Relaxed structures: SnPt3S2Se6

A uniaxial stress strained a sheet of SnPt3S2Se6 along a shortest lattice vector. Positive strain is tensile. The atoms and the rest of the lattice relaxed, so that the only stress is the imposed one.

A sheet of SnPt3S2Se6, relaxed in PBE (VASP):
12
Lattice="0 -12.8757 0 3.728 0 0 0 0 16.0886" pbc="T T F"
Se 1.864 -7.669 6.491
Se 0 -10.796 6.603
Se 0 -4.06 6.709
S 1.864 -1.076 6.928
Pt 1.864 -9.737 7.943
Sn 0 -6.438 8.044
Pt 0 0 8.044
Pt 1.864 -3.139 8.146
S 1.864 -11.8 9.16
Se 0 -8.816 9.38
Se 0 -2.08 9.486
Se 1.864 -5.207 9.597

A sheet of SnPt3S2Se6, -1.6% uniaxial strain along a shortest lattice vector, relaxed in PBE (VASP):
12
Lattice="0 -12.9249 0 3.6683 0 0 0 0 16.0886" pbc="T T F"
Se 1.834 -7.709 6.485
Se 0 -10.85 6.591
Se 0 -4.092 6.692
S 1.834 -1.092 6.919
Pt 1.834 -9.773 7.944
Sn 0 -6.462 8.044
Pt 0 0 8.044
Pt 1.834 -3.152 8.144
S 1.834 -11.833 9.17
Se 0 -8.833 9.397
Se 0 -2.075 9.498
Se 1.834 -5.216 9.604

A sheet of SnPt3S2Se6, -0.8% uniaxial strain along a shortest lattice vector, relaxed in PBE (VASP):
12
Lattice="0 -12.8999 0 3.6982 0 0 0 0 16.0886" pbc="T T F"
Se 1.849 -7.689 6.488
Se 0 -10.822 6.597
Se 0 -4.075 6.7
S 1.849 -1.084 6.924
Pt 1.849 -9.754 7.943
Sn 0 -6.45 8.044
Pt 0 0 8.044
Pt 1.849 -3.146 8.145
S 1.849 -11.816 9.165
Se 0 -8.825 9.388
Se 0 -2.077 9.492
Se 1.849 -5.211 9.601

A sheet of SnPt3S2Se6, +0.8% uniaxial strain along a shortest lattice vector, relaxed in PBE (VASP):
12
Lattice="0 -12.8518 0 3.7578 0 0 0 0 16.0886" pbc="T T F"
Se 1.879 -7.65 6.495
Se 0 -10.77 6.609
Se 0 -4.044 6.717
S 1.879 -1.068 6.933
Pt 1.879 -9.719 7.942
Sn 0 -6.426 8.044
Pt 0 0 8.044
Pt 1.879 -3.133 8.146
S 1.879 -11.783 9.156
Se 0 -8.807 9.372
Se 0 -2.082 9.48
Se 1.879 -5.202 9.594

A sheet of SnPt3S2Se6, +1.6% uniaxial strain along a shortest lattice vector, relaxed in PBE (VASP):
12
Lattice="0 -12.8283 0 3.7876 0 0 0 0 16.0886" pbc="T T F"
Se 1.894 -7.631 6.498
Se 0 -10.744 6.615
Se 0 -4.03 6.724
S 1.894 -1.061 6.937
Pt 1.894 -9.702 7.942
Sn 0 -6.414 8.044
Pt 0 0 8.044
Pt 1.894 -3.127 8.146
S 1.894 -11.767 9.151
Se 0 -8.799 9.365
Se 0 -2.084 9.474
Se 1.894 -5.197 9.59

A sheet of SnPt3S2Se6, +1.6% uniaxial strain along a shortest lattice vector, other dimensions held, relaxed in PBE (VASP):
12
Lattice="0 -12.8762 0 3.7876 0 0 0 0 16.0886" pbc="T T F"
Se 1.894 -7.665 6.503
Se 0 -10.787 6.619
Se 0 -4.046 6.725
S 1.894 -1.066 6.94
Pt 1.894 -9.738 7.944
Sn 0 -6.438 8.044
Pt 0 0 8.044
Pt 1.894 -3.138 8.145
S 1.894 -11.81 9.148
Se 0 -8.83 9.363
Se 0 -2.089 9.469
Se 1.894 -5.211 9.586
